Relaxed structures: GaBAs2

Films of GaBAs2 with (11-20) faces were cut to different thicknesses. Each has the bulk's composition, and bare surfaces. The in-plane lattice was held at the bulk's, and all atoms relaxed.

GaBAs2 (P3m1), relaxed in HSE06:
{"group": "P3m1", "cell": {"a": 3.67, "c": 6.184}, "sites": [["As", "1b", "1/3", "2/3", 0.9663], ["As", "1c", "2/3", "1/3", 0.5247], ["B", "1b", "1/3", "2/3", 0.6296], ["Ga", "1c", "2/3", "1/3", 0.1295]]}

The (11-20) surface of GaBAs2 (P3m1), 3.7 Å film, relaxed in HSE06:
8
Lattice="6.1839 0 0 0 6.3573 0 0 0 14.8285" pbc="T T F"
As 0.344 0.935 6.114
As 3.008 5.404 6.704
B 2.123 0.823 7.053
Ga 5.347 5.552 7.242
Ga 5.347 2.374 7.587
B 2.123 4.001 7.775
As 3.008 2.226 8.125
As 0.344 4.114 8.714

The (11-20) surface of GaBAs2 (P3m1), 3.7 Å film, relaxed in PBEsol:
8
Lattice="6.1666 0 0 0 6.3335 0 0 0 14.8285" pbc="T T F"
As 0.347 0.922 6.109
As 2.999 5.39 6.695
B 2.116 0.825 7.055
Ga 5.33 5.53 7.256
Ga 5.33 2.363 7.573
B 2.116 3.992 7.773
As 2.999 2.223 8.133
As 0.347 4.089 8.72

The (11-20) surface of GaBAs2 (P3m1), 3.7 Å film, relaxed in r2SCAN:
8
Lattice="6.1781 0 0 0 6.3651 0 0 0 14.8285" pbc="T T F"
As 0.34 0.934 6.128
As 3.01 5.413 6.709
B 2.123 0.823 7.054
Ga 5.339 5.56 7.244
Ga 5.339 2.378 7.584
B 2.123 4.005 7.775
As 3.01 2.23 8.119
As 0.34 4.117 8.7

The (11-20) surface of GaBAs2 (P3m1), 7.3 Å film, relaxed in HSE06:
16
Lattice="6.1839 0 0 0 6.3573 0 0 0 18.4854" pbc="T T F"
As 0.349 1.167 6.052
As 2.906 5.292 6.647
Ga 5.305 5.631 6.808
B 2.085 0.788 7.005
Ga 5.458 2.028 8.097
As 2.969 2.108 8.327
As 0.239 4.21 8.365
B 2.333 4.205 8.393
As 0.239 1.031 10.121
B 2.333 1.026 10.093
As 2.969 5.287 10.159
Ga 5.458 5.206 10.388
B 2.085 3.967 11.48
Ga 5.305 2.452 11.677
As 2.906 2.113 11.838
As 0.349 4.346 12.433

The (11-20) surface of GaBAs2 (P3m1), 7.3 Å film, relaxed in PBEsol:
16
Lattice="6.1666 0 0 0 6.3335 0 0 0 18.4854" pbc="T T F"
As 0.353 1.163 6.041
As 2.894 5.279 6.666
Ga 5.289 5.624 6.844
B 2.076 0.791 7.011
Ga 5.44 2.003 8.086
As 2.961 2.105 8.323
As 0.241 4.183 8.379
B 2.329 4.187 8.404
As 0.241 1.016 10.107
B 2.329 1.021 10.082
As 2.961 5.272 10.162
Ga 5.44 5.169 10.399
B 2.076 3.958 11.474
Ga 5.289 2.457 11.641
As 2.894 2.112 11.819
As 0.353 4.33 12.445

The (11-20) surface of GaBAs2 (P3m1), 7.3 Å film, relaxed in r2SCAN:
16
Lattice="6.1781 0 0 0 6.3651 0 0 0 18.4854" pbc="T T F"
As 0.344 1.165 6.064
As 2.913 5.304 6.642
Ga 5.299 5.639 6.814
B 2.09 0.789 6.996
Ga 5.451 2.028 8.102
As 2.97 2.11 8.318
As 0.23 4.213 8.361
B 2.327 4.213 8.386
As 0.23 1.03 10.124
B 2.327 1.031 10.1
As 2.97 5.292 10.167
Ga 5.451 5.211 10.383
B 2.09 3.972 11.49
Ga 5.299 2.456 11.671
As 2.913 2.122 11.844
As 0.344 4.347 12.421

The (11-20) surface of GaBAs2 (P3m1), 11.0 Å film, relaxed in HSE06:
24
Lattice="6.1839 0 0 0 6.3573 0 0 0 22.1424" pbc="T T F"
As 0.376 1.204 6.031
As 2.912 5.307 6.704
Ga 5.321 5.662 6.744
B 2.073 0.8 7.054
Ga 5.441 2.05 8.061
As 0.239 4.212 8.261
As 2.959 2.116 8.402
B 2.321 4.219 8.452
As 0.204 1.052 10.052
B 2.297 1.017 10.173
Ga 5.392 5.247 10.179
As 2.93 5.259 10.212
As 2.93 2.08 11.93
Ga 5.392 2.068 11.964
B 2.297 4.196 11.969
As 0.204 4.231 12.091
B 2.321 1.04 13.691
As 2.959 5.295 13.74
As 0.239 1.033 13.881
Ga 5.441 5.229 14.082
B 2.073 3.978 15.088
As 2.912 2.128 15.439
Ga 5.321 2.484 15.399
As 0.376 4.383 16.111

The (11-20) surface of GaBAs2 (P3m1), 11.0 Å film, relaxed in PBEsol:
24
Lattice="6.1666 0 0 0 6.3335 0 0 0 22.1424" pbc="T T F"
As 0.382 1.207 6.028
As 2.899 5.291 6.73
Ga 5.304 5.659 6.778
B 2.061 0.799 7.071
Ga 5.42 2.028 8.056
As 0.239 4.189 8.273
As 2.951 2.109 8.409
B 2.316 4.198 8.47
As 0.207 1.048 10.046
B 2.296 1.011 10.173
As 2.923 5.241 10.218
Ga 5.376 5.223 10.186
As 2.923 2.074 11.924
Ga 5.376 2.056 11.956
B 2.296 4.177 11.969
As 0.207 4.215 12.097
B 2.316 1.031 13.673
As 2.951 5.276 13.733
As 0.239 1.022 13.869
Ga 5.42 5.195 14.086
B 2.061 3.966 15.072
As 2.899 2.124 15.413
Ga 5.304 2.492 15.365
As 0.382 4.374 16.115

The (11-20) surface of GaBAs2 (P3m1), 11.0 Å film, relaxed in r2SCAN:
24
Lattice="6.1781 0 0 0 6.3651 0 0 0 22.1424" pbc="T T F"
As 0.37 1.201 6.045
As 2.918 5.319 6.692
Ga 5.312 5.669 6.749
B 2.079 0.8 7.042
Ga 5.435 2.051 8.068
As 0.23 4.215 8.259
As 2.962 2.118 8.39
B 2.315 4.227 8.442
As 0.197 1.053 10.057
B 2.293 1.019 10.173
As 2.935 5.265 10.21
Ga 5.39 5.254 10.176
As 2.935 2.082 11.933
Ga 5.39 2.072 11.967
B 2.293 4.202 11.969
As 0.197 4.236 12.085
B 2.315 1.044 13.7
As 2.962 5.3 13.752
As 0.23 1.033 13.884
Ga 5.435 5.234 14.074
B 2.079 3.982 15.1
Ga 5.312 2.486 15.393
As 2.918 2.136 15.45
As 0.37 4.384 16.097

The (11-20) surface of GaBAs2 (P3m1), 14.6 Å film, relaxed in HSE06:
32
Lattice="6.1839 0 0 0 6.3573 0 0 0 25.7994" pbc="T T F"
As 0.4 1.222 6.019
As 2.922 5.316 6.73
Ga 5.335 5.681 6.719
B 2.076 0.81 7.077
Ga 5.445 2.06 8.044
As 0.248 4.219 8.221
As 2.963 2.122 8.442
B 2.325 4.229 8.481
As 0.199 1.059 10.03
Ga 5.385 5.26 10.117
B 2.29 1.021 10.223
As 2.929 5.263 10.254
Ga 5.372 2.084 11.919
As 2.92 2.086 11.997
As 0.195 4.221 12.001
B 2.282 4.205 12.026
As 0.195 1.043 13.798
B 2.282 1.027 13.774
As 2.92 5.265 13.802
Ga 5.372 5.263 13.881
As 2.929 2.084 15.545
B 2.29 4.199 15.576
Ga 5.385 2.081 15.682
As 0.199 4.238 15.77
B 2.325 1.051 17.319
As 2.963 5.301 17.357
As 0.248 1.04 17.578
Ga 5.445 5.239 17.756
B 2.076 3.988 18.723
As 2.922 2.138 19.069
Ga 5.335 2.503 19.08
As 0.4 4.4 19.78

The (11-20) surface of GaBAs2 (P3m1), 14.6 Å film, relaxed in PBEsol:
32
Lattice="6.1666 0 0 0 6.3335 0 0 0 25.7994" pbc="T T F"
As 0.405 1.23 6.022
Ga 5.322 5.675 6.75
As 2.908 5.301 6.763
B 2.062 0.811 7.1
Ga 5.423 2.036 8.047
As 0.25 4.194 8.233
As 2.953 2.115 8.459
B 2.321 4.21 8.508
As 0.203 1.054 10.031
Ga 5.368 5.236 10.122
B 2.289 1.016 10.235
As 2.921 5.245 10.27
Ga 5.353 2.074 11.915
As 2.912 2.079 12
As 0.197 4.206 12.007
B 2.278 4.186 12.033
As 0.197 1.04 13.792
B 2.278 1.02 13.766
As 2.912 5.245 13.799
Ga 5.353 5.241 13.885
As 2.921 2.078 15.529
B 2.289 4.183 15.564
Ga 5.368 2.069 15.677
As 0.203 4.22 15.768
B 2.321 1.043 17.291
As 2.953 5.282 17.34
As 0.25 1.028 17.567
Ga 5.423 5.203 17.752
B 2.062 3.978 18.699
As 2.908 2.134 19.036
Ga 5.322 2.508 19.05
As 0.405 4.396 19.777

The (11-20) surface of GaBAs2 (P3m1), 14.6 Å film, relaxed in r2SCAN:
32
Lattice="6.1781 0 0 0 6.3651 0 0 0 25.7994" pbc="T T F"
As 0.391 1.218 6.033
As 2.928 5.329 6.714
Ga 5.327 5.685 6.722
B 2.083 0.811 7.06
Ga 5.439 2.06 8.051
As 0.238 4.221 8.219
As 2.966 2.125 8.426
B 2.32 4.239 8.467
As 0.192 1.059 10.035
Ga 5.384 5.266 10.116
B 2.286 1.024 10.219
As 2.934 5.27 10.248
Ga 5.37 2.087 11.922
As 2.925 2.089 11.995
As 0.189 4.225 11.999
B 2.278 4.212 12.024
As 0.189 1.043 13.8
B 2.278 1.03 13.776
As 2.925 5.272 13.804
Ga 5.37 5.27 13.878
As 2.934 2.087 15.552
B 2.286 4.207 15.58
Ga 5.384 2.083 15.683
As 0.192 4.241 15.764
B 2.32 1.056 17.332
As 2.966 5.308 17.374
As 0.238 1.039 17.58
Ga 5.439 5.243 17.749
B 2.083 3.993 18.739
As 2.928 2.147 19.085
Ga 5.327 2.502 19.077
As 0.391 4.401 19.767
